Relaxed structures: CuGaO2

A uniaxial stress strained CuGaO2 along [001]. Positive strain is tensile. Indices refer to the conventional cell of the ordered crystal (Cmc21). The atoms and the rest of the lattice relaxed, so that the only stress is the imposed one.

CuGaO2 (Cmc21), -0.8% uniaxial strain along [001], relaxed in rev-vdW-DF2 (VASP):
{"group": "Cmc2_1", "cell": {"a": 3.204, "b": 5.879, "c": 9.917}, "sites": [["Cu", "4a", 0, 0.2335, 0.2048], ["Ga", "4a", 0, 0.0537, 0.9633], ["O", "4a", 0, 0.0695, 0.7783], ["O", "4a", 0, 0.383, 0.0121]]}

CuGaO2 (Cmc21), +0.8% uniaxial strain along [001], relaxed in rev-vdW-DF2 (VASP):
{"group": "Cmc2_1", "cell": {"a": 3.199, "b": 5.837, "c": 10.077}, "sites": [["Cu", "4a", 0, 0.2372, 0.2057], ["Ga", "4a", 0, 0.0535, 0.9614], ["O", "4a", 0, 0.0678, 0.7791], ["O", "4a", 0, 0.3826, 0.0123]]}

CuGaO2 (Cmc21), +1.6% uniaxial strain along [001], relaxed in rev-vdW-DF2 (VASP):
{"group": "Cmc2_1", "cell": {"a": 3.198, "b": 5.815, "c": 10.157}, "sites": [["Cu", "4a", 0, 0.2396, 0.2062], ["Ga", "4a", 0, 0.053, 0.9604], ["O", "4a", 0, 0.0667, 0.7795], ["O", "4a", 0, 0.3822, 0.0123]]}

CuGaO2 (Cmc21), +1.6% uniaxial strain along [001], other dimensions held, relaxed in rev-vdW-DF2 (VASP):
{"group": "Cmc2_1", "cell": {"a": 3.202, "b": 5.858, "c": 10.157}, "sites": [["Cu", "4a", 0, 0.2391, 0.2067], ["Ga", "4a", 0, 0.052, 0.9605], ["O", "4a", 0, 0.066, 0.7793], ["O", "4a", 0, 0.3808, 0.012]]}
